Relaxed structures: MoO3

In MoO3, one O atom in 24 (site 6 of 6) was replaced by N or F. All runs used one cell of 32 atoms, in which the atoms and the lattice relaxed.

N substituting for O (site 6 of 6) in MoO3 (P21/c), 1 in 24, spin-polarized, relaxed in r2SCAN (doubtful: the cells may differ in a second way, such as a distortion that only some of them made, so their differences needn't come from the stated change):
32
Lattice="7.4487 0.0095 -0.1675 0.0098 7.4819 0.0055 -0.024 0.0055 7.6966" pbc="T T T"
O 5.334 7.28 -0.092
O 2.154 3.387 -0.014
O 7.406 0.222 1.471
Mo 5.756 3.962 1.536
N 1.619 5.554 1.503
O 5.273 1.915 1.619
O 0.013 3.498 1.644
Mo 1.709 7.393 1.555
O 5.891 5.665 1.987
Mo 5.392 0.211 2.073
O 3.751 4.037 2.143
O 3.696 7.228 2.139
O 2.078 1.846 2.212
Mo 2.033 3.621 2.22
O 5.828 0.313 3.745
O 5.835 3.542 3.7
O 1.583 7.157 3.784
O 1.598 3.99 3.859
O 3.726 0.251 5.362
O 3.695 3.493 5.405
Mo 5.414 3.895 5.35
O 5.352 5.657 5.352
O 1.538 1.84 5.523
Mo 2.03 7.272 5.453
O 7.421 3.998 5.934
O 2.163 5.578 5.939
Mo 5.731 0.155 5.952
O 5.799 1.918 5.955
Mo 1.68 3.529 6.017
O 0.012 7.23 6.07
O 2.139 0.254 7.599
O 5.3 4.059 7.559

N substituting for O (site 6 of 6) in MoO3 (P21/c), 1 in 24, spin-polarized, relaxed in PBEsol (doubtful: the cells may differ in a second way, such as a distortion that only some of them made, so their differences needn't come from the stated change):
32
Lattice="7.4242 -0.0008 -0.1012 -0.0007 7.6163 0.0039 0.0464 0.0038 7.7798" pbc="T T T"
O 2.078 3.496 0.004
O 5.357 7.584 -0.036
Mo 5.675 4.066 1.612
Mo 1.775 7.414 1.604
O 7.393 7.584 1.637
O 0.034 3.835 1.737
N 1.806 5.615 1.651
O 5.543 1.976 1.78
O 5.621 5.798 1.96
Mo 5.476 0.246 2.136
O 1.836 1.859 2.129
O 3.753 3.865 2.132
O 3.69 7.586 2.109
Mo 1.971 3.614 2.245
O 5.785 0.221 3.84
O 5.805 3.775 3.782
O 1.681 7.338 3.842
O 1.689 3.918 3.932
O 3.77 0.138 5.54
Mo 5.498 4.019 5.478
Mo 2.013 7.36 5.547
O 3.743 3.658 5.574
O 5.463 5.773 5.602
O 1.711 1.842 5.666
O 5.754 1.968 5.927
Mo 5.717 0.214 6.047
O 7.447 3.947 5.986
O 2.076 5.646 5.951
Mo 1.78 3.549 6.087
O 0.046 7.467 6.051
O 2.123 0.125 7.683
O 5.406 4.029 7.689
